Relaxed structures: YN

Films of YN with (110) faces were cut to different thicknesses. Each has the bulk's composition, and bare surfaces. The in-plane lattice was held at the bulk's, and all atoms relaxed.

The (110) surface of YN (Fm-3m), 5.1 Å film, relaxed in r2SCAN (VASP):
6
Lattice="3.4622 0 0 0 4.8964 0 0 0 16.4286" pbc="T T F"
N 1.731 0 6.618
Y 1.731 2.448 6.577
Y 0 0 8.214
N 0 2.448 8.214
N 1.731 0 9.811
Y 1.731 2.448 9.852

The (110) surface of YN (Fm-3m), 6.9 Å film, relaxed in r2SCAN (VASP):
8
Lattice="3.4622 0 0 0 4.8964 0 0 0 18.1429" pbc="T T F"
Y 1.731 2.448 6.586
N 1.731 0 6.692
N 0 2.448 8.008
Y 0 0 8.088
N 1.731 0 10.135
Y 1.731 2.448 10.055
N 0 2.448 11.451
Y 0 0 11.557

The (110) surface of YN (Fm-3m), 8.6 Å film, relaxed in r2SCAN (VASP):
10
Lattice="3.4622 0 0 0 4.8964 0 0 0 19.8572" pbc="T T F"
N 1.731 0 6.636
Y 1.731 2.448 6.578
Y 0 0 8.128
N 0 2.448 8.105
N 1.731 0 9.929
Y 1.731 2.448 9.929
Y 0 0 11.729
N 0 2.448 11.752
N 1.731 0 13.221
Y 1.731 2.448 13.28

The (110) surface of YN (Fm-3m), 10.3 Å film, relaxed in r2SCAN (VASP):
12
Lattice="3.4622 0 0 0 4.8964 0 0 0 21.5715" pbc="T T F"
Y 1.731 2.448 6.566
N 1.731 0 6.656
N 0 2.448 8.026
Y 0 0 8.088
N 1.731 0 10.033
Y 1.731 2.448 9.976
N 0 2.448 11.538
Y 0 0 11.596
N 1.731 0 13.545
Y 1.731 2.448 13.484
N 0 2.448 14.916
Y 0 0 15.005

The (110) surface of YN (Fm-3m), 10.3 Å film, relaxed in PBEsol (Quantum ESPRESSO):
12
Lattice="3.434 0 0 0 4.8565 0 0 0 21.5715" pbc="T T F"
Y 1.717 2.428 6.597
N 1.717 0 6.692
Y 0 0 8.123
N 0 2.428 8.051
N 1.717 0 10.04
Y 1.717 2.428 9.977
N 0 2.428 11.532
Y 0 0 11.595
Y 1.717 2.428 13.448
N 1.717 0 13.52
N 0 2.428 14.88
Y 0 0 14.974
